Relaxed structures: MgZnF4

Films of MgZnF4 with (100) faces were cut to different thicknesses. Each has the bulk's composition, and bare surfaces. The in-plane lattice was held at the bulk's, and all atoms relaxed.

The (100) surface of MgZnF4 (P-421m), 4.7 Å film, relaxed in PBE (GPAW):
12
Lattice="4.7466 0 0 0 6.2688 0 0 0 17.2567" pbc="T T F"
F 3.968 0.754 6.455
F 3.952 3.969 6.457
Zn 4.513 2.361 7.384
Mg 4.588 5.493 7.483
F 0.98 3.945 8.224
F 0.985 0.745 8.252
F 3.353 2.324 9.032
F 3.358 5.524 9.004
Mg 2.215 0.776 9.774
Zn 2.139 3.907 9.873
F 1.579 2.3 10.799
F 1.595 5.514 10.802

The (100) surface of MgZnF4 (P-421m), 7.1 Å film, relaxed in PBE (GPAW):
18
Lattice="4.7466 0 0 0 6.2688 0 0 0 19.63" pbc="T T F"
F 4.143 0.743 6.41
F 4.107 3.955 6.451
Zn 4.664 2.342 7.374
Mg 4.713 5.493 7.477
F 1.068 0.753 8.29
F 1.064 3.95 8.274
F 3.358 2.312 8.936
F 3.371 5.528 8.924
Mg 2.373 0.783 9.815
Zn 2.373 3.917 9.815
F 1.389 2.312 10.694
F 1.376 5.528 10.706
F 3.678 0.753 11.34
F 3.682 3.95 11.356
Mg 0.033 5.493 12.153
Zn 0.082 2.342 12.256
F 0.604 0.743 13.22
F 0.64 3.955 13.179

The (100) surface of MgZnF4 (P-421m), 9.5 Å film, relaxed in PBE (GPAW):
24
Lattice="4.7466 0 0 0 6.2688 0 0 0 22.0033" pbc="T T F"
F 4.096 0.747 6.38
F 4.061 3.955 6.417
Zn 4.591 2.344 7.359
Mg 4.645 5.494 7.457
F 0.98 0.754 8.3
F 0.974 3.948 8.284
F 3.272 2.316 8.913
F 3.278 5.527 8.877
Mg 2.308 0.777 9.806
Zn 2.301 3.925 9.812
F 1.371 2.313 10.732
F 1.35 5.523 10.734
F 3.723 0.746 11.269
F 3.744 3.956 11.272
Zn 4.674 2.344 12.191
Mg 4.681 5.492 12.197
F 0.905 0.742 13.126
F 0.898 3.953 13.091
F 3.347 2.321 13.72
F 3.353 5.514 13.703
Mg 2.272 0.775 14.546
Zn 2.217 3.924 14.645
F 1.688 2.313 15.587
F 1.722 5.522 15.623
